Crystal record: NbZr2GeO8 (Pmm2)

This crystal was built from HfZr2TiO8 (Pmm2; itself made from HfO2 by substitution) by replacing Ti by Ge, then replacing Hf by Nb.

How was it computed?
The geometry is from PBEsol (VASP, 520 eV cutoff) under symmetry constraints. Values from the machine-learned potential SevenNet-0 follow a separate relaxation.

Computing times, on virtual CPUs of a shared server
Method | k-points | One run
PBEsol (VASP) | 9×9×3 | 2.6 min on 2 CPUs
SCAN (VASP) | 9×9×3 | 4.3 min on 4 CPUs
SevenNet-0 | n/a | under 1 s on 1 CPU
One run is the wall time to compute the 12-atom cell from scratch, at fixed geometry with those k-points, plus any analysis of its bands, orbitals and charges, which differs between methods.

A machine-learned potential finds that this structure, once disturbed, distorts and gains at least 99 meV per atom. The density of states is a broadened average over interpolated bands, and can be 20% or more from the value at the Fermi level itself.

What does the calculation predict?
Property | PBEsol | SevenNet-0
Formation energy (eV/atom) | −2.753 | −2.586
Volume per atom (Å³) | 10.79 | 11.58
Density of states within 0.4 eV of E_F (states/eV per atom) | 0.20 | n/a

It has no band gap in PBEsol, and the states at the Fermi level are mainly Nb d and O p.

What is known of its stability?
At 0 K, SevenNet-0 finds it unstable, with imaginary vibration at the zone centre (down to 130i cm⁻¹).

Where are the atoms?
data_NbZr2GeO8
_symmetry_space_group_name_H-M 'Pmm2'
_symmetry_Int_Tables_number 25
_cell_length_a 3.506
_cell_length_b 3.546
_cell_length_c 10.411
_cell_angle_alpha 90
_cell_angle_beta 90
_cell_angle_gamma 90
loop_
_atom_site_label
_atom_site_fract_x
_atom_site_fract_y
_atom_site_fract_z
O1 0.5 0 0.6495
O2 0 0.5 0.5888
O3 0 0.5 0.8459
O4 0.5 0 0.9016
O5 0.5 0 0.1636
O6 0 0.5 0.0974
O7 0 0.5 0.3437
O8 0.5 0 0.4156
Ge1 0.5 0.5 0.2437
Zr1 0.5 0.5 0.7504
Zr2 0 0 0.0048
Nb1 0 0 0.4951